Relaxed structures: TaNb5Co7

The amount of Sn in TaNb5Co7 was varied, by putting it in place of one Nb atom (site 5 of 5) in cells of 52 and 13 atoms. In each cell the atoms and the lattice relaxed.

TaNb5Co7 (R3m), relaxed in PBEsol:
{"group": "R3m", "cell": {"a": 4.805, "c": 25.814}, "sites": [["Co", "3a", 0, 0, 0.0002], ["Co", "9b", 0.0028, 0.5014, 0.5908], ["Co", "9b", 0.168, 0.3361, 0.7426], ["Nb", "3a", 0, 0, 0.165], ["Nb", "3a", 0, 0, 0.3436], ["Nb", "3a", 0, 0, 0.4484], ["Nb", "3a", 0, 0, 0.6565], ["Nb", "3a", 0, 0, 0.8351], ["Ta", "3a", 0, 0, 0.5512]]}

TaNb5Co7 (R3m), relaxed in r2SCAN+rVV10 (doubtful: the cells may be in different spin or electronic states, so their differences needn't come from the stated change):
{"group": "R3m", "cell": {"a": 4.819, "c": 25.882}, "sites": [["Co", "3a", 0, 0, 0.9998], ["Co", "9b", 0.0039, 0.502, 0.5908], ["Co", "9b", 0.1687, 0.3373, 0.7425], ["Nb", "3a", 0, 0, 0.1645], ["Nb", "3a", 0, 0, 0.3427], ["Nb", "3a", 0, 0, 0.5519], ["Nb", "3a", 0, 0, 0.6574], ["Nb", "3a", 0, 0, 0.8352], ["Ta", "3a", 0, 0, 0.4485]]}

TaNb5Co7 (R3m), relaxed in HSE06 (doubtful: the cells may be in different spin or electronic states, so their differences needn't come from the stated change):
{"group": "R3m", "cell": {"a": 4.832, "c": 25.82}, "sites": [["Co", "3a", 0, 0, 0.9998], ["Co", "9b", 0.0072, 0.5036, 0.5896], ["Co", "9b", 0.1702, 0.3405, 0.7436], ["Nb", "3a", 0, 0, 0.1635], ["Nb", "3a", 0, 0, 0.3375], ["Nb", "3a", 0, 0, 0.5532], ["Nb", "3a", 0, 0, 0.6627], ["Nb", "3a", 0, 0, 0.8364], ["Ta", "3a", 0, 0, 0.4473]]}

TaNb5Co7 (R3m), relaxed in HSE03 (doubtful: the cells may be in different spin or electronic states, so their differences needn't come from the stated change):
{"group": "R3m", "cell": {"a": 4.834, "c": 25.817}, "sites": [["Co", "3a", 0, 0, 0.0002], ["Co", "9b", 0.0069, 0.5034, 0.5897], ["Co", "9b", 0.1701, 0.3402, 0.7437], ["Nb", "3a", 0, 0, 0.1637], ["Nb", "3a", 0, 0, 0.3377], ["Nb", "3a", 0, 0, 0.4469], ["Nb", "3a", 0, 0, 0.6621], ["Nb", "3a", 0, 0, 0.8364], ["Ta", "3a", 0, 0, 0.5526]]}

Sn substituting for Nb (site 5 of 5) in TaNb5Co7 (R3m), 20% Sn, spin-polarized, relaxed in r2SCAN (doubtful: the cells may be in different spin or electronic states, so their differences needn't come from the stated change):
13
Lattice="-4.8436 0 0 2.4218 -4.1947 0 2.4218 1.3982 9.0206" pbc="T T T"
Nb -2.422 -1.398 0.342
Co -1.209 -3.494 1.975
Co 1.209 -3.494 1.975
Co 0 -1.4 1.975
Sn -2.422 -1.398 3.212
Nb 0 -2.796 4.527
Nb 0 0 4.588
Ta 2.422 -1.398 5.951
Co 0 -1.386 6.988
Co -1.201 0.693 6.988
Co 1.201 0.693 6.988
Nb 2.422 -1.398 8.653
Co 0 -2.796 8.986

Sn substituting for Nb (site 5 of 5) in TaNb5Co7 (R3m), 20% Sn, spin-polarized, relaxed in PBEsol:
13
Lattice="-4.7867 0 0 2.3934 -4.1454 0 2.3934 1.3818 8.7748" pbc="T T T"
Nb -2.393 -1.382 0.347
Co -1.2 -3.457 1.911
Co 1.2 -3.457 1.911
Co 0 -1.378 1.911
Sn -2.393 -1.382 3.103
Nb 0 0 4.386
Nb 0 -2.764 4.458
Ta 2.393 -1.382 5.806
Co 0 -1.388 6.793
Co -1.202 0.694 6.793
Co 1.202 0.694 6.793
Nb 2.393 -1.382 8.482
Co 0 -2.764 8.73

Sn substituting for Nb (site 5 of 5) in TaNb5Co7 (R3m), 20% Sn, spin-polarized, relaxed in r2SCAN+rVV10 (doubtful: the cells may be in different spin or electronic states, so their differences needn't come from the stated change):
13
Lattice="-4.8288 0 0 2.4144 -4.1819 0 2.4144 1.394 8.9904" pbc="T T T"
Nb -2.414 -1.394 0.342
Co -1.205 -3.484 1.97
Co 1.205 -3.484 1.97
Co 0 -1.396 1.97
Sn -2.414 -1.394 3.2
Nb 0 -2.788 4.51
Nb 0 0 4.57
Ta 2.414 -1.394 5.929
Co 0 -1.382 6.964
Co -1.197 0.691 6.964
Co 1.197 0.691 6.964
Nb 2.414 -1.394 8.624
Co 0 -2.788 8.956
